Relaxed structures: BaTeSe

Biaxial strain was applied to BaTeSe in the (010) plane. Positive strain is tensile. Indices refer to the conventional cell of the ordered crystal (Fmmm). On the tetragonal axes of the simpler crystal in which Se and Te aren't told apart, (010) is of the type {110}. The atoms and the rest of the lattice relaxed, so that the only stress is the imposed one.

BaTeSe (Fmmm), -1% biaxial strain in the (010) plane, relaxed in PBEsol (GPAW):
{"group": "Fmmm", "cell": {"a": 8.699, "b": 9.614, "c": 9.644}, "sites": [["Ba", "8f", 0.25, 0.25, 0.25], ["Se", "8i", 0, 0, 0.3734], ["Te", "8h", 0, 0.143, 0]]}

BaTeSe (Fmmm), -0.5% biaxial strain in the (010) plane, relaxed in PBEsol (GPAW):
{"group": "Fmmm", "cell": {"a": 8.743, "b": 9.592, "c": 9.693}, "sites": [["Ba", "8f", 0.25, 0.25, 0.25], ["Se", "8i", 0, 0, 0.3739], ["Te", "8h", 0, 0.1436, 0]]}

BaTeSe (Fmmm), +0.5% biaxial strain in the (010) plane, relaxed in PBEsol (GPAW):
{"group": "Fmmm", "cell": {"a": 8.831, "b": 9.555, "c": 9.79}, "sites": [["Ba", "8f", 0.25, 0.25, 0.25], ["Se", "8i", 0, 0, 0.375], ["Te", "8h", 0, 0.1445, 0]]}

BaTeSe (Fmmm), +1% biaxial strain in the (010) plane, relaxed in PBEsol (GPAW):
{"group": "Fmmm", "cell": {"a": 8.874, "b": 9.539, "c": 9.839}, "sites": [["Ba", "8f", 0.25, 0.25, 0.25], ["Se", "8i", 0, 0, 0.3755], ["Te", "8h", 0, 0.145, 0]]}

BaTeSe (Fmmm), +1% biaxial strain in the (010) plane, other dimensions held, relaxed in PBEsol (GPAW):
{"group": "Fmmm", "cell": {"a": 8.874, "b": 9.573, "c": 9.839}, "sites": [["Ba", "8f", 0.25, 0.25, 0.25], ["Se", "8i", 0, 0, 0.3755], ["Te", "8h", 0, 0.1445, 0]]}
